Mg4CuSi (I422)

This crystal was derived from Mg4CuGa (I422) by replacing Ga by Si.

r2SCAN: meta-GGA DFT, gave the structure
HSE06: hybrid DFT, relaxed for itself

Computing times, on virtual CPUs of a shared AMD EPYC server
Method | k-points | One run
r2SCAN | 8×8×8 | 50 s on 1 CPU
r2SCAN+D4 | 8×8×8 | 27 s on 1 CPU
HSE12 | 7×7×7 | 84 s on 4 CPUs
HSE06 | 7×7×7 | 78 s on 4 CPUs
One run is the wall time to compute the 6-atom cell from scratch, at fixed geometry with those k-points, plus any analysis of its bands, orbitals and charges, which differs between methods.

The plasma energy is the unscreened one, from the bands' slopes on the Fermi surface, which was sampled on a fine grid of its own, and not on the k-mesh. It is not the plasmon's energy, which is shifted by transitions between bands. Among metals that have been measured, Drude fits to optical data mostly come within 10% of such values for simple and noble metals. They are up to about 40% lower for transition metals and their compounds, and lower still for strongly correlated ones. The mean over directions is a root mean square. The resistivity is only the part that phonons cause in a perfect, ordered crystal, by the Boltzmann equation with harmonic phonons and no thermal expansion. In tests, half of 74 compounds measured 1.1 to 2 times r2SCAN's value, or 1.2 to 2.1 times PBEsol's, in part from their defects. A quarter measured more, carbides often several times as much, and a few about a third less than was computed. The mean over directions is the inverse of the mean conductivity, and is near a polycrystal's value. HSE06 tends to make a metal's bands too wide and its moments too large, so a GGA is often nearer to measurement.

{"space_group": "I422 (No. 97)", "abc_angstrom": [6.621, 6.621, 5.027], "angles": [90, 90, 90], "sites": [["Mg", "8j", 0.3399, 0.1601, 0.25], ["Cu", "2a", 0, 0, 0], ["Si", "2b", 0, 0, 0.5]]}

At 0 K, r2SCAN finds no imaginary vibration in a supercell of 48 atoms.

Formation energy (eV/atom): r2SCAN gives −0.074, HSE06 gives −0.076
Volume per atom (Å³): r2SCAN gives 18.37, HSE06 gives 18.71
Resistivity from phonons at 300 K (mean over directions), in μΩ cm: r2SCAN gives 12.84
Drude plasma energy (mean over directions), in eV: r2SCAN gives 5.53

It has no band gap in r2SCAN. It has none in HSE12 or HSE06 either.